Relaxed structures: NbC

Films of NbC with (110) faces were cut to different thicknesses. Each has the bulk's composition, and bare surfaces. The in-plane lattice was held at the bulk's, and all atoms relaxed.

NbC (F-43m), relaxed in PBE (GPAW):
{"group": "F-43m", "cell": {"a": 4.829}, "sites": [["C", "4a", 0, 0, 0], ["Nb", "4c", 0.25, 0.25, 0.25]]}

The (110) surface of NbC (F-43m), 3.4 Å film, relaxed in PBE (GPAW):
4
Lattice="4.8293 0 0 0 3.4149 0 0 0 14.7102" pbc="T T F"
C 2.499 1.707 6.485
Nb 3.538 0 6.76
Nb 1.123 1.707 7.95
C 0.084 0 8.225

The (110) surface of NbC (F-43m), 5.1 Å film, relaxed in PBE (GPAW):
6
Lattice="4.8293 0 0 0 3.4149 0 0 0 16.4205" pbc="T T F"
C 2.439 1.707 6.439
Nb 3.455 0 6.778
C 0.123 0 8.21
Nb 1.371 1.707 8.21
Nb 3.455 0 9.643
C 2.439 1.707 9.982

The (110) surface of NbC (F-43m), 6.8 Å film, relaxed in PBE (GPAW):
8
Lattice="4.8293 0 0 0 3.4149 0 0 0 18.1307" pbc="T T F"
C 2.403 1.707 6.497
Nb 3.455 0 6.711
C 0.076 0 8.124
Nb 1.31 1.707 8.251
Nb 3.725 0 9.879
C 2.491 1.707 10.007
Nb 1.04 1.707 11.42
C 4.818 0 11.633

The (110) surface of NbC (F-43m), 8.6 Å film, relaxed in PBE (GPAW):
10
Lattice="4.8293 0 0 0 3.4149 0 0 0 19.8409" pbc="T T F"
C 2.408 1.707 6.486
Nb 3.453 0 6.715
C 0.042 0 8.177
Nb 1.284 1.707 8.21
Nb 3.669 0 9.92
C 2.482 1.707 9.92
Nb 1.284 1.707 11.631
C 0.042 0 11.664
Nb 3.453 0 13.126
C 2.408 1.707 13.355
